Relaxed structures: Fe3Ni2

Films of Fe3Ni2 with (010) faces were cut to different thicknesses. Each has the bulk's composition, and bare surfaces. Indices refer to the conventional cell of the ordered crystal (Fmmm). On the tetragonal axes of the simpler crystal in which Fe and Ni aren't told apart, (010) is of the type {110}. The in-plane lattice was held at the bulk's, and all atoms relaxed.

The (010) surface of Fe3Ni2 (Fmmm), 3.8 Å film, spin-polarized, relaxed in PBEsol (VASP):
10
Lattice="9.5736 0.0028 0 -0.4851 3.0059 0 0 0 14.8797" pbc="T T F"
Fe 0 0 6.514
Fe 7.428 1.199 6.519
Fe 1.66 1.81 6.519
Ni 3.748 0.605 6.562
Ni 5.341 2.404 6.562
Ni 5.583 0.901 8.317
Ni 3.505 2.108 8.317
Fe 1.903 0.307 8.361
Fe -0.243 1.503 8.365
Fe 7.186 2.702 8.361

The (010) surface of Fe3Ni2 (Fmmm), 5.6 Å film, spin-polarized, relaxed in PBEsol (VASP):
15
Lattice="9.5736 0.0028 0 -0.4851 3.0059 0 0 0 16.7594" pbc="T T F"
Fe 0 0 6.47
Fe 7.426 1.198 6.475
Fe 1.663 1.81 6.475
Ni 3.739 0.603 6.577
Ni 5.35 2.405 6.577
Fe 1.891 0.305 8.38
Ni 5.592 0.902 8.38
Fe -0.243 1.503 8.38
Ni 3.497 2.106 8.38
Fe 7.198 2.704 8.38
Ni 3.739 0.603 10.183
Ni 5.35 2.405 10.183
Fe 0 0 10.289
Fe 7.426 1.198 10.285
Fe 1.663 1.81 10.285

The (010) surface of Fe3Ni2 (Fmmm), 7.5 Å film, spin-polarized, relaxed in PBEsol (VASP):
20
Lattice="9.5736 0.0028 0 -0.4851 3.0059 0 0 0 18.6391" pbc="T T F"
Fe 0 0 6.469
Fe 7.416 1.197 6.47
Fe 1.673 1.812 6.47
Ni 3.751 0.605 6.584
Ni 5.337 2.403 6.584
Fe 1.902 0.307 8.357
Ni 5.591 0.902 8.391
Fe -0.243 1.503 8.35
Ni 3.497 2.106 8.391
Fe 7.186 2.702 8.357
Ni 3.74 0.604 10.248
Ni 5.349 2.405 10.248
Fe 0 0 10.289
Fe 7.429 1.199 10.282
Fe 1.66 1.81 10.282
Ni 5.58 0.9 12.055
Ni 3.509 2.108 12.055
Fe 1.915 0.309 12.169
Fe -0.243 1.503 12.17
Fe 7.174 2.7 12.169
